Crystal record: Cu2PtV2O7 (Imma)

The starting structure is that of Li2PdP2O7 (Imma), with P replaced by V, Li replaced by Cu, and Pd replaced by Pt.

VASP relaxed the atoms and the lattice in PBE+U, with PBE PAW potentials (O, V_pv, Cu, Pt), a 520 eV cutoff, Gaussian smearing of 0.05 eV, U = 3.25 eV on V d and 5×5×5 k-points along the computed cell's own vectors. r2SCAN was run once at that geometry, with no U, from the same starting spins. The spins are collinear and spin–orbit coupling is left out, so no moment has an orbital part. An atom's moment is the part within a sphere round it, so the atoms' moments needn't add up to the cell's.

Computing times, on virtual CPUs of a shared Intel Xeon server
Method | k-points | Work | Runs | Total CPU time
PBE+U (VASP) | 5×5×5 | 1 cell of 24 atoms, relaxed | 5 | 7.7 h
r2SCAN (VASP) | 5×5×5 | 1 cell of 24 atoms, fixed geometry | 1 | 3.5 h
A total includes any relaxation, mostly from another method's geometry, and further runs for band edges, spin states, other properties or references, whose cells and meshes can differ.

The atoms moved far, or the cell changed much in shape, as it relaxed. So its bonds may not be those of the starting structure. The PBE+U formation energy is against the pure elements, each relaxed by the same method but with no U on V. It includes the fitted corrections of Wang et al. (2021) that the Materials Project uses: −0.687 eV for each O and −1.700 eV for each V. In a test on known compounds, such values lay typically 0.05 eV per atom from measured enthalpies, and over 0.18 in one case of ten. It doesn't show whether the crystal is stable against other compounds.

The crystal is orthorhombic (Imma). Its 24-atom cell in POSCAR format:
Cu2PtV2O7
1.0
-3.218 7.1397 3.915
3.218 -7.1397 3.915
3.218 7.1397 -3.915
O V Cu Pt
14 4 4 2
Direct
0.7245 0.3576 0.9157
0.9419 0.3576 0.1331
0.0581 0.1912 0.4157
0.4184 0.6684 0.75
0.5816 0.3316 0.25
0.6379 0.6831 0.9548
0.2755 0.1912 0.6331
0.7245 0.8088 0.3669
0.3621 0.3169 0.0452
0.0581 0.6424 0.8669
0.7716 0.3169 0.4548
0.9419 0.8088 0.5843
0.2284 0.6831 0.5452
0.2755 0.6424 0.0843
0.5945 0.4524 0.1421
0.8103 0.4524 0.3579
0.4055 0.5476 0.8579
0.1897 0.5476 0.6421
0.7755 0 0.2755
0.2245 0 0.7245
0.7755 0.5 0.7755
0.2245 0.5 0.2245
0 0.5 0
0 0 0.5

Spin moments in μB, in the same order of atoms:
PBE+U: 0.00 0.00 0.00 0.00 0.00 0.00 0.00 0.00 0.00 0.00 0.00 0.00 0.00 0.00 0.00 0.00 0.00 0.00 0.00 0.00 0.00 0.00 0.00 0.00
r2SCAN: 0.00 0.00 0.00 0.00 0.00 0.00 0.00 0.00 0.00 0.00 0.00 0.00 0.00 0.00 0.00 0.00 0.00 0.00 0.00 0.00 0.00 0.00 0.00 0.00

Property | Method and value
Net spin moment of the 24-atom cell | PBE+U gives 0.00 μB, r2SCAN gives 0.00 μB
Formation energy | PBE+U gives −1.589 eV/atom
Volume | PBE+U gives 14.99 Å³ per atom

In PBE+U the state given has no atom with a moment of 0.1 μB or more, and a gap at the computed k-points. Its spins started with sizes of 3 μB on V and 1 μB on Cu. The crystal was first relaxed from a start with parallel spins, and two other patterns of signs were then tried at that geometry. Both ended with much the same moments as the first. An order that wasn't tried may lie lower. The relaxation kept the symmetry of the atoms and their starting spins. Any distortions of under 0.02 Å were then averaged out.